Relaxed structures: TiSnS4

In TiSnS4, one Sn atom in 6 was replaced by Zr or Bi. All runs used one cell of 36 atoms, in which the atoms and the lattice relaxed.

TiSnS4 (Imma), relaxed in PBE (VASP):
{"group": "Imma", "cell": {"a": 6.971, "b": 7.444, "c": 10.383}, "sites": [["S", "8h", 0, 0.0202, 0.2467], ["S", "8i", 0.2454, 0.25, 0.0098], ["Sn", "4b", 0, 0, 0.5], ["Ti", "4c", 0.25, 0.25, 0.25]]}

Zr substituting for Sn in TiSnS4 (Imma), 1 in 6, relaxed in PBE (VASP):
{"group": "C2/m", "cell": {"a": 12.696, "b": 20.974, "c": 7.453, "beta": 125.67}, "sites": [["S", "4i", 0.2481, 0.5, 0.7326], ["S", "4i", 0.2492, 0.5, 0.2745], ["S", "8j", 0.0062, 0.4145, 0.2594], ["S", "8j", 0.0085, 0.2501, 0.2588], ["S", "8j", 0.0142, 0.0809, 0.2637], ["S", "8j", 0.245, 0.3324, 0.7273], ["S", "8j", 0.246, 0.3336, 0.2684], ["Sn", "2b", 0, 0.5, 0], ["Sn", "4g", 0, 0.1653, 0], ["Sn", "4h", 0, 0.165, 0.5], ["Ti", "4f", 0.25, 0.25, 0.5], ["Ti", "8j", 0.24, 0.415, 0.4967], ["Zr", "2d", 0, 0.5, 0.5]]}

Bi substituting for Sn in TiSnS4 (Imma), 1 in 6, relaxed in PBE (VASP):
{"group": "C2/m", "cell": {"a": 12.805, "b": 20.73, "c": 7.599, "beta": 125.14}, "sites": [["Bi", "2d", 0, 0.5, 0.5], ["S", "4i", 0.235, 0, 0.2026], ["S", "4i", 0.247, 0, 0.7632], ["S", "8j", 0.0116, 0.0834, 0.7586], ["S", "8j", 0.0121, 0.2527, 0.7676], ["S", "8j", 0.0173, 0.4103, 0.7866], ["S", "8j", 0.2472, 0.1684, 0.7644], ["S", "8j", 0.2483, 0.3344, 0.7747], ["Sn", "2b", 0, 0.5, 0], ["Sn", "4g", 0, 0.1659, 0], ["Sn", "4h", 0, 0.1693, 0.5], ["Ti", "4e", 0.25, 0.25, 0], ["Ti", "8j", 0.2469, 0.4175, 0.0033]]}
